Relaxed structures: GaN

In GaN, every Ga atom was replaced by Al, Sc or In. Each began in the structure of GaN, and the atoms and the lattice relaxed within its symmetry.

AlN (F-43m), relaxed in rev-vdW-DF2 (Quantum ESPRESSO):
{"group": "F-43m", "cell": {"a": 4.397}, "sites": [["Al", "4a", 0, 0, 0], ["N", "4d", 0.25, 0.25, 0.75]]}

ScN (F-43m), relaxed in rev-vdW-DF2 (Quantum ESPRESSO):
{"group": "F-43m", "cell": {"a": 4.868}, "sites": [["N", "4d", 0.25, 0.25, 0.75], ["Sc", "4a", 0, 0, 0]]}

InN (F-43m), relaxed in rev-vdW-DF2 (Quantum ESPRESSO):
{"group": "F-43m", "cell": {"a": 5.01}, "sites": [["In", "4a", 0, 0, 0], ["N", "4d", 0.25, 0.25, 0.75]]}

AlN (F-43m), held on the lattice of GaN, relaxed in PBEsol (VASP):
{"group": "F-43m", "cell": {"a": 4.496}, "sites": [["Al", "4a", 0, 0, 0], ["N", "4d", 0.25, 0.25, 0.75]]}

AlN (F-43m), held on the lattice of GaN, relaxed in rev-vdW-DF2 (Quantum ESPRESSO):
{"group": "F-43m", "cell": {"a": 4.529}, "sites": [["Al", "4a", 0, 0, 0], ["N", "4d", 0.25, 0.25, 0.75]]}

AlN (F-43m), held on the lattice of GaN, relaxed in r2SCAN (VASP):
{"group": "F-43m", "cell": {"a": 4.506}, "sites": [["Al", "4a", 0, 0, 0], ["N", "4d", 0.25, 0.25, 0.75]]}

AlN (F-43m), held on the lattice of GaN, relaxed in LDA (CP2K):
{"group": "F-43m", "cell": {"a": 4.478}, "sites": [["Al", "4a", 0, 0, 0], ["N", "4d", 0.25, 0.25, 0.75]]}
